Computed properties of HgGa2Se2Te2 (C2)

The starting structure is a calculated one, made by putting other elements into a structure from the Materials Project or the Crystallography Open Database and relaxing it with the learned potential PET-OMat.

HSE06: hybrid DFT (our DFT code), gave the structure
G0W0@HSE06: many-body GW (VASP), at the HSE06 geometry
r2SCAN: meta-GGA DFT (our DFT code), relaxed for itself

Computing times, on virtual CPUs of a shared Intel Xeon server
Method | k-points | One run
HSE06 (our DFT code) | 3×3×3 | 2.7 min on 1 CPU
r2SCAN (our DFT code) | 5×5×6 | 4.1 min on 1 CPU
r2SCAN+rVV10 (our DFT code) | 5×5×6 | 2.2 min on 1 CPU
rMGGAC (VASP) | 5×5×6 | not given
DD-r2SCANH (VASP) | 3×3×3 | not given
G0W0@HSE06 (VASP) | 2×2×3 | not given
evGW0@r2SCAN (VASP) | 2×2×3 | not given
One run is the wall time to compute the 7-atom cell from scratch, at fixed geometry with those k-points, plus any analysis of its bands, orbitals and charges, which differs between methods. One run of DD-r2SCANH (VASP) leaves out the run for its permittivity. Semilocal runs correct the energies, forces and stresses of HSE06 (our DFT code) for a coarse k-mesh, and a single run's time leaves them out.

The G0W0@HSE06 gap is rough, as its basis and k-mesh aren't fully converged. Spin-orbit coupling is left out of the properties listed below, though the crystal holds Hg and Te. The HSE06 k-mesh is coarse, which can put its gap about 0.05 eV off.

{"space_group": "C2 (No. 5)", "abc_angstrom": [8.375, 11.319, 5.991], "angles": [90, 133.21, 90], "sites": [["Ga", "2a", 0, 0.4895, 0], ["Ga", "2b", 0, 0.2561, 0.5], ["Se", "4c", 0.2732, 0.8605, 0.0121], ["Te", "4c", 0.2831, 0.1359, 0.5315], ["Hg", "2a", 0, 0.9985, 0]]}

At 0 K, HSE06 finds no imaginary vibration at the zone centre.

Band gap (eV): HSE06 gives 1.45, G0W0@HSE06 gives 1.78, r2SCAN gives 1.05
Formation energy (eV/atom): HSE06 gives −0.508, r2SCAN gives −0.482
Volume per atom (Å³): HSE06 gives 29.56, r2SCAN gives 29.49
Harmonic-mean hole mass (m_e): r2SCAN gives 0.24

In HSE06 the gap is direct. The self-consistent evGW0@r2SCAN in the program VASP gives a band gap of 1.69 eV. LDA in the program GPAW disagrees on the band gap, giving 0.56 eV. Local-orbital LDA in the program CP2K disagrees on the band gap, giving 0.57 eV.